Relaxed structures: MgCd2Hg2Te5

Biaxial strain was applied to MgCd2Hg2Te5 in the (0001) plane. Positive strain is tensile. Indices refer to the conventional cell of the ordered crystal (R3m). The atoms and the rest of the lattice relaxed, so that the only stress is the imposed one.

MgCd2Hg2Te5 (R3m), relaxed in r2SCAN:
{"group": "R3m", "cell": {"a": 4.635, "c": 56.52}, "sites": [["Cd", "3a", 0, 0, 0.4001], ["Cd", "3a", 0, 0, 0.5994], ["Hg", "3a", 0, 0, 0.8007], ["Hg", "3a", 0, 0, 0.9998], ["Mg", "3a", 0, 0, 0.1995], ["Te", "3a", 0, 0, 0.0502], ["Te", "3a", 0, 0, 0.2492], ["Te", "3a", 0, 0, 0.4504], ["Te", "3a", 0, 0, 0.6496], ["Te", "3a", 0, 0, 0.8512]]}

MgCd2Hg2Te5 (R3m), -1% biaxial strain in the (0001) plane, relaxed in r2SCAN:
{"group": "R3m", "cell": {"a": 4.589, "c": 56.979}, "sites": [["Cd", "3a", 0, 0, 0.4004], ["Cd", "3a", 0, 0, 0.5997], ["Hg", "3a", 0, 0, 0.199], ["Hg", "3a", 0, 0, 0.9999], ["Mg", "3a", 0, 0, 0.8003], ["Te", "3a", 0, 0, 0.1491], ["Te", "3a", 0, 0, 0.3506], ["Te", "3a", 0, 0, 0.5499], ["Te", "3a", 0, 0, 0.7511], ["Te", "3a", 0, 0, 0.9501]]}

MgCd2Hg2Te5 (R3m), -1% biaxial strain in the (0001) plane, relaxed in PBEsol:
{"group": "R3m", "cell": {"a": 4.55, "c": 56.461}, "sites": [["Cd", "3a", 0, 0, 0.4002], ["Cd", "3a", 0, 0, 0.5998], ["Hg", "3a", 0, 0, 0.0001], ["Hg", "3a", 0, 0, 0.8007], ["Mg", "3a", 0, 0, 0.1998], ["Te", "3a", 0, 0, 0.0499], ["Te", "3a", 0, 0, 0.2493], ["Te", "3a", 0, 0, 0.45], ["Te", "3a", 0, 0, 0.6495], ["Te", "3a", 0, 0, 0.8506]]}

MgCd2Hg2Te5 (R3m), +1% biaxial strain in the (0001) plane, relaxed in r2SCAN:
{"group": "R3m", "cell": {"a": 4.682, "c": 56.067}, "sites": [["Cd", "3a", 0, 0, 0.3998], ["Cd", "3a", 0, 0, 0.5991], ["Hg", "3a", 0, 0, 0.8005], ["Hg", "3a", 0, 0, 0.9995], ["Mg", "3a", 0, 0, 0.1994], ["Te", "3a", 0, 0, 0.0504], ["Te", "3a", 0, 0, 0.2494], ["Te", "3a", 0, 0, 0.4506], ["Te", "3a", 0, 0, 0.6498], ["Te", "3a", 0, 0, 0.8515]]}

MgCd2Hg2Te5 (R3m), +1% biaxial strain in the (0001) plane, relaxed in PBEsol:
{"group": "R3m", "cell": {"a": 4.642, "c": 55.52}, "sites": [["Cd", "3a", 0, 0, 0.4007], ["Cd", "3a", 0, 0, 0.6003], ["Hg", "3a", 0, 0, 0.0005], ["Hg", "3a", 0, 0, 0.1998], ["Mg", "3a", 0, 0, 0.8006], ["Te", "3a", 0, 0, 0.1488], ["Te", "3a", 0, 0, 0.3501], ["Te", "3a", 0, 0, 0.5495], ["Te", "3a", 0, 0, 0.7502], ["Te", "3a", 0, 0, 0.9496]]}

MgCd2Hg2Te5 (R3m), +2% biaxial strain in the (0001) plane, relaxed in r2SCAN:
{"group": "R3m", "cell": {"a": 4.728, "c": 55.628}, "sites": [["Cd", "3a", 0, 0, 0.4011], ["Cd", "3a", 0, 0, 0.6004], ["Hg", "3a", 0, 0, 0.0008], ["Hg", "3a", 0, 0, 0.1998], ["Mg", "3a", 0, 0, 0.8008], ["Te", "3a", 0, 0, 0.1482], ["Te", "3a", 0, 0, 0.35], ["Te", "3a", 0, 0, 0.5492], ["Te", "3a", 0, 0, 0.7503], ["Te", "3a", 0, 0, 0.9493]]}

MgCd2Hg2Te5 (R3m), +2% biaxial strain in the (0001) plane, relaxed in PBEsol:
{"group": "R3m", "cell": {"a": 4.688, "c": 55.05}, "sites": [["Cd", "3a", 0, 0, 0.401], ["Cd", "3a", 0, 0, 0.6005], ["Hg", "3a", 0, 0, 0.0008], ["Hg", "3a", 0, 0, 0.2], ["Mg", "3a", 0, 0, 0.8008], ["Te", "3a", 0, 0, 0.1485], ["Te", "3a", 0, 0, 0.3499], ["Te", "3a", 0, 0, 0.5493], ["Te", "3a", 0, 0, 0.75], ["Te", "3a", 0, 0, 0.9493]]}

MgCd2Hg2Te5 (R3m), +2% biaxial strain in the (0001) plane, other dimensions held, relaxed in r2SCAN:
{"group": "R3m", "cell": {"a": 4.728, "c": 56.523}, "sites": [["Cd", "3a", 0, 0, 0.4008], ["Cd", "3a", 0, 0, 0.6002], ["Hg", "3a", 0, 0, 0.0005], ["Hg", "3a", 0, 0, 0.1996], ["Mg", "3a", 0, 0, 0.8006], ["Te", "3a", 0, 0, 0.1486], ["Te", "3a", 0, 0, 0.3502], ["Te", "3a", 0, 0, 0.5495], ["Te", "3a", 0, 0, 0.7505], ["Te", "3a", 0, 0, 0.9496]]}

MgCd2Hg2Te5 (R3m), +2% biaxial strain in the (0001) plane, other dimensions held, relaxed in PBEsol:
{"group": "R3m", "cell": {"a": 4.688, "c": 55.984}, "sites": [["Cd", "3a", 0, 0, 0.4007], ["Cd", "3a", 0, 0, 0.6003], ["Hg", "3a", 0, 0, 0.0005], ["Hg", "3a", 0, 0, 0.1999], ["Mg", "3a", 0, 0, 0.8005], ["Te", "3a", 0, 0, 0.1489], ["Te", "3a", 0, 0, 0.35], ["Te", "3a", 0, 0, 0.5496], ["Te", "3a", 0, 0, 0.7501], ["Te", "3a", 0, 0, 0.9496]]}
